Relaxed structures: IrRhZnSi

Films of IrRhZnSi with (110) faces were cut to different thicknesses. Each has the bulk's composition, and bare surfaces. The in-plane lattice was held at the bulk's, and all atoms relaxed.

IrRhZnSi (F-43m), relaxed in r2SCAN+D3(BJ)+SOC:
{"group": "F-43m", "cell": {"a": 5.891}, "sites": [["Ir", "4b", 0, 0, 0.5], ["Rh", "4a", 0, 0, 0], ["Si", "4d", 0.25, 0.25, 0.75], ["Zn", "4c", 0.25, 0.25, 0.25]]}

The (110) surface of IrRhZnSi (F-43m), 4.2 Å film, relaxed in r2SCAN:
8
Lattice="5.9173 0 0 0 4.1842 0 0 0 15.0877" pbc="T T F"
Zn 4.507 0 6.175
Rh 2.894 2.092 6.504
Si 1.398 0 6.651
Ir 0.077 2.092 6.676
Ir 3.036 0 8.412
Si 4.356 2.092 8.437
Rh 5.853 0 8.583
Zn 1.548 2.092 8.913

The (110) surface of IrRhZnSi (F-43m), 4.2 Å film, relaxed in PBEsol:
8
Lattice="5.9048 0 0 0 4.1753 0 0 0 15.0877" pbc="T T F"
Zn 4.49 0 6.179
Rh 2.886 2.088 6.518
Si 1.404 0 6.638
Ir 0.077 2.088 6.675
Ir 3.029 0 8.413
Si 4.357 2.088 8.45
Rh 5.838 0 8.569
Zn 1.537 2.088 8.909

The (110) surface of IrRhZnSi (F-43m), 4.2 Å film, relaxed in r2SCAN+D3(BJ)+SOC:
8
Lattice="5.8906 0 0 0 4.1653 0 0 0 15.0877" pbc="T T F"
Zn 4.477 0 6.161
Rh 2.884 2.083 6.51
Si 1.401 0 6.638
Ir 0.074 2.083 6.665
Ir 3.019 0 8.422
Si 4.346 2.083 8.45
Rh 5.83 0 8.577
Zn 1.532 2.083 8.927

The (110) surface of IrRhZnSi (F-43m), 6.3 Å film, relaxed in r2SCAN:
12
Lattice="5.9173 0 0 0 4.1842 0 0 0 17.1753" pbc="T T F"
Zn 4.455 0 6.075
Si 1.451 0 6.624
Ir 0.003 2.092 6.617
Rh 2.969 2.092 6.6
Ir 3 0 8.588
Rh 5.858 0 8.588
Zn 1.494 2.092 8.588
Si 4.44 2.092 8.588
Si 1.451 0 10.552
Ir 0.003 2.092 10.559
Rh 2.969 2.092 10.575
Zn 4.455 0 11.1

The (110) surface of IrRhZnSi (F-43m), 6.3 Å film, relaxed in PBEsol:
12
Lattice="5.9048 0 0 0 4.1753 0 0 0 17.1753" pbc="T T F"
Zn 4.443 0 6.092
Si 1.45 0 6.624
Ir 0.001 2.088 6.62
Rh 2.964 2.088 6.608
Ir 2.995 0 8.588
Rh 5.845 0 8.588
Zn 1.488 2.088 8.588
Si 4.431 2.088 8.588
Si 1.45 0 10.551
Ir 0.001 2.088 10.555
Rh 2.964 2.088 10.568
Zn 4.443 0 11.084

The (110) surface of IrRhZnSi (F-43m), 6.3 Å film, relaxed in r2SCAN+D3(BJ)+SOC:
12
Lattice="5.8906 0 0 0 4.1653 0 0 0 17.1753" pbc="T T F"
Zn 4.432 0 6.07
Si 1.445 0 6.617
Ir 0.004 2.083 6.609
Rh 2.953 2.083 6.596
Ir 2.99 0 8.588
Rh 5.834 0 8.588
Zn 1.485 2.083 8.588
Si 4.421 2.083 8.588
Si 1.445 0 10.558
Ir 0.004 2.083 10.567
Rh 2.953 2.083 10.579
Zn 4.432 0 11.105

The (110) surface of IrRhZnSi (F-43m), 8.4 Å film, relaxed in r2SCAN:
16
Lattice="5.9173 0 0 0 4.1842 0 0 0 19.263" pbc="T T F"
Zn 4.451 0 6.078
Si 1.434 0 6.564
Ir 0.005 2.092 6.624
Rh 2.947 2.092 6.596
Si 4.445 2.092 8.541
Rh 0.004 0 8.644
Ir 2.98 0 8.594
Zn 1.486 2.092 8.606
Rh 2.963 2.092 10.619
Si 1.487 0 10.721
Zn 4.445 0 10.657
Ir 0.021 2.092 10.669
Ir 2.964 0 12.639
Rh 5.905 0 12.667
Si 4.393 2.092 12.699
Zn 1.492 2.092 13.185

The (110) surface of IrRhZnSi (F-43m), 8.4 Å film, relaxed in PBEsol:
16
Lattice="5.9048 0 0 0 4.1753 0 0 0 19.263" pbc="T T F"
Zn 4.439 0 6.103
Si 1.436 0 6.563
Ir 0.005 2.088 6.63
Rh 2.941 2.088 6.608
Rh 0.003 0 8.641
Ir 2.972 0 8.597
Zn 1.482 2.088 8.611
Si 4.436 2.088 8.551
Rh 2.955 2.088 10.622
Si 1.484 0 10.712
Zn 4.435 0 10.652
Ir 0.02 2.088 10.666
Ir 2.958 0 12.633
Rh 5.893 0 12.655
Si 4.388 2.088 12.7
Zn 1.486 2.088 13.16

The (110) surface of IrRhZnSi (F-43m), 8.4 Å film, relaxed in r2SCAN+D3(BJ)+SOC:
16
Lattice="5.8906 0 0 0 4.1653 0 0 0 19.263" pbc="T T F"
Zn 4.427 0 6.074
Si 1.43 0 6.561
Ir 0.006 2.083 6.617
Rh 2.933 2.083 6.595
Si 4.426 2.083 8.544
Rh 0.002 0 8.641
Ir 2.969 0 8.597
Zn 1.479 2.083 8.606
Rh 2.947 2.083 10.622
Si 1.481 0 10.719
Zn 4.425 0 10.657
Ir 0.024 2.083 10.666
Ir 2.951 0 12.646
Rh 5.878 0 12.668
Si 4.375 2.083 12.702
Zn 1.481 2.083 13.189

The (110) surface of IrRhZnSi (F-43m), 10.4 Å film, relaxed in r2SCAN:
20
Lattice="5.9173 0 0 0 4.1842 0 0 0 21.3506" pbc="T T F"
Zn 4.456 0 6.053
Si 1.436 0 6.544
Ir 0.024 2.092 6.621
Rh 2.936 2.092 6.607
Si 4.438 2.092 8.494
Ir 2.974 0 8.62
Rh 5.91 0 8.646
Zn 1.486 2.092 8.627
Si 1.492 0 10.675
Zn 4.436 0 10.675
Rh 2.979 2.092 10.675
Ir 5.905 2.092 10.675
Ir 2.974 0 12.731
Rh 5.91 0 12.705
Zn 1.486 2.092 12.723
Si 4.438 2.092 12.856
Ir 0.024 2.092 14.729
Rh 2.936 2.092 14.744
Si 1.436 0 14.807
Zn 4.456 0 15.298

The (110) surface of IrRhZnSi (F-43m), 10.4 Å film, relaxed in PBEsol:
20
Lattice="5.9048 0 0 0 4.1753 0 0 0 21.3506" pbc="T T F"
Zn 4.443 0 6.085
Si 1.438 0 6.549
Ir 0.024 2.088 6.631
Rh 2.93 2.088 6.62
Si 4.43 2.088 8.507
Ir 2.968 0 8.624
Rh 5.897 0 8.649
Zn 1.482 2.088 8.634
Si 1.487 0 10.675
Zn 4.426 0 10.675
Rh 2.973 2.088 10.675
Ir 5.889 2.088 10.675
Ir 2.968 0 12.727
Rh 5.897 0 12.702
Zn 1.482 2.088 12.717
Si 4.43 2.088 12.844
Ir 0.024 2.088 14.72
Rh 2.93 2.088 14.73
Si 1.438 0 14.801
Zn 4.443 0 15.266

The (110) surface of IrRhZnSi (F-43m), 10.4 Å film, relaxed in r2SCAN+D3(BJ)+SOC:
20
Lattice="5.8906 0 0 0 4.1653 0 0 0 21.3506" pbc="T T F"
Zn 4.432 0 6.054
Si 1.431 0 6.544
Ir 0.023 2.083 6.621
Rh 2.923 2.083 6.61
Si 4.419 2.083 8.503
Ir 2.963 0 8.622
Rh 5.883 0 8.648
Zn 1.479 2.083 8.63
Si 1.486 0 10.675
Zn 4.416 0 10.675
Rh 2.963 2.083 10.675
Ir 5.879 2.083 10.675
Ir 2.963 0 12.728
Rh 5.883 0 12.702
Zn 1.479 2.083 12.721
Si 4.419 2.083 12.848
Ir 0.023 2.083 14.729
Rh 2.923 2.083 14.741
Si 1.431 0 14.806
Zn 4.432 0 15.297
